Relaxed structures: SrAgZnSi2

Films of SrAgZnSi2 with (100) faces were cut to different thicknesses. Each has the bulk's composition, and bare surfaces. The in-plane lattice was held at the bulk's, and all atoms relaxed.

SrAgZnSi2 (I-4m2), relaxed in r2SCAN+D3(BJ):
{"group": "I-4m2", "cell": {"a": 4.284, "c": 10.438}, "sites": [["Ag", "2c", 0, 0.5, 0.25], ["Si", "4e", 0, 0, 0.3873], ["Sr", "2a", 0, 0, 0], ["Zn", "2d", 0, 0.5, 0.75]]}

The (100) surface of SrAgZnSi2 (I-4m2), 4.3 Å film, relaxed in r2SCAN:
10
Lattice="10.4931 0 0 0 4.317 0 0 0 15.1339" pbc="T T F"
Ag 8.111 0 6.239
Sr 4.925 2.158 6.423
Si 9.465 2.158 6.398
Si 1.287 2.158 6.805
Zn 2.445 0 6.989
Zn 7.691 2.158 8.145
Si 6.533 0 8.328
Si 4.218 0 8.736
Sr 10.172 0 8.71
Ag 2.865 2.158 8.895

The (100) surface of SrAgZnSi2 (I-4m2), 4.3 Å film, relaxed in PBEsol:
10
Lattice="10.4178 0 0 0 4.2662 0 0 0 15.1339" pbc="T T F"
Ag 8.003 0 6.338
Sr 4.981 2.133 6.444
Si 9.346 2.133 6.42
Si 1.266 2.133 6.722
Zn 2.448 0 6.88
Zn 7.657 2.133 8.254
Si 6.475 0 8.412
Si 4.137 0 8.713
Sr 10.19 0 8.689
Ag 2.794 2.133 8.796

The (100) surface of SrAgZnSi2 (I-4m2), 4.3 Å film, relaxed in r2SCAN+D3(BJ):
10
Lattice="10.4382 0 0 0 4.2853 0 0 0 15.1339" pbc="T T F"
Ag 8.043 0 6.261
Sr 4.926 2.143 6.415
Si 9.404 2.143 6.394
Si 1.28 2.143 6.768
Zn 2.442 0 6.959
Zn 7.661 2.143 8.174
Si 6.499 0 8.366
Si 4.185 0 8.74
Sr 10.145 0 8.719
Ag 2.824 2.143 8.873

The (100) surface of SrAgZnSi2 (I-4m2), 6.4 Å film, relaxed in r2SCAN:
15
Lattice="10.4931 0 0 0 4.317 0 0 0 17.2677" pbc="T T F"
Si 1.204 2.158 6.352
Si 9.358 2.158 6.364
Zn 2.391 0 6.54
Sr 5.226 2.158 6.523
Ag 8.028 0 6.605
Sr 0.021 0 8.634
Si 4.029 0 8.634
Si 6.426 0 8.634
Ag 2.587 2.158 8.634
Zn 7.974 2.158 8.634
Zn 2.391 0 10.728
Ag 8.028 0 10.663
Sr 5.226 2.158 10.745
Si 1.204 2.158 10.916
Si 9.358 2.158 10.904

The (100) surface of SrAgZnSi2 (I-4m2), 6.4 Å film, relaxed in PBEsol:
15
Lattice="10.4178 0 0 0 4.2662 0 0 0 17.2677" pbc="T T F"
Si 1.202 2.133 6.376
Si 9.278 2.133 6.386
Sr 5.19 2.133 6.528
Zn 2.404 0 6.559
Ag 7.954 0 6.619
Sr 0.021 0 8.634
Si 3.99 0 8.634
Si 6.383 0 8.634
Ag 2.567 2.133 8.634
Zn 7.907 2.133 8.634
Ag 7.954 0 10.648
Zn 2.404 0 10.709
Sr 5.19 2.133 10.739
Si 1.202 2.133 10.892
Si 9.278 2.133 10.882

The (100) surface of SrAgZnSi2 (I-4m2), 6.4 Å film, relaxed in r2SCAN+D3(BJ):
15
Lattice="10.4382 0 0 0 4.2853 0 0 0 17.2677" pbc="T T F"
Si 1.204 2.143 6.352
Si 9.309 2.143 6.364
Zn 2.395 0 6.547
Sr 5.192 2.143 6.508
Ag 7.975 0 6.604
Sr 0.02 0 8.634
Si 4.01 0 8.634
Si 6.392 0 8.634
Ag 2.57 2.143 8.634
Zn 7.925 2.143 8.634
Zn 2.395 0 10.721
Ag 7.975 0 10.663
Sr 5.192 2.143 10.76
Si 1.204 2.143 10.916
Si 9.309 2.143 10.904

The (100) surface of SrAgZnSi2 (I-4m2), 8.5 Å film, relaxed in r2SCAN:
20
Lattice="10.4931 0 0 0 4.317 0 0 0 19.4016" pbc="T T F"
Sr 5.024 2.158 6.428
Si 9.436 2.158 6.399
Ag 8.136 0 6.543
Si 1.278 2.158 6.481
Zn 2.406 0 6.561
Si 6.392 0 8.398
Si 4.008 0 8.519
Zn 7.886 2.158 8.484
Sr 0.053 0 8.744
Ag 2.6 2.158 8.857
Ag 7.846 0 10.545
Sr 5.3 2.158 10.658
Zn 2.639 0 10.917
Si 9.255 2.158 10.882
Si 1.145 2.158 11.004
Zn 7.653 2.158 12.841
Si 6.524 0 12.92
Ag 2.89 2.158 12.858
Si 4.19 0 13.003
Sr 10.27 0 12.974

The (100) surface of SrAgZnSi2 (I-4m2), 8.5 Å film, relaxed in PBEsol:
20
Lattice="10.4178 0 0 0 4.2662 0 0 0 19.4016" pbc="T T F"
Si 9.336 2.133 6.417
Si 1.269 2.133 6.506
Sr 5.031 2.133 6.457
Zn 2.412 0 6.572
Ag 8.044 0 6.566
Si 6.357 0 8.437
Si 3.971 0 8.54
Zn 7.844 2.133 8.529
Sr 0.043 0 8.738
Ag 2.572 2.133 8.825
Ag 7.781 0 10.576
Sr 5.252 2.133 10.663
Zn 2.635 0 10.873
Si 9.18 2.133 10.862
Si 1.148 2.133 10.965
Ag 2.835 2.133 12.835
Zn 7.621 2.133 12.83
Si 6.478 0 12.895
Sr 10.24 0 12.944
Si 4.128 0 12.984

The (100) surface of SrAgZnSi2 (I-4m2), 8.5 Å film, relaxed in r2SCAN+D3(BJ):
20
Lattice="10.4382 0 0 0 4.2853 0 0 0 19.4016" pbc="T T F"
Sr 5.023 2.143 6.421
Si 9.374 2.143 6.4
Ag 8.069 0 6.546
Si 1.269 2.143 6.482
Zn 2.406 0 6.571
Si 6.361 0 8.415
Si 3.991 0 8.525
Zn 7.851 2.143 8.507
Sr 0.046 0 8.738
Ag 2.582 2.143 8.844
Ag 7.802 0 10.557
Sr 5.265 2.143 10.663
Zn 2.632 0 10.894
Si 9.21 2.143 10.876
Si 1.142 2.143 10.987
Zn 7.625 2.143 12.83
Si 6.488 0 12.92
Ag 2.85 2.143 12.855
Si 4.155 0 13.002
Sr 10.242 0 12.98
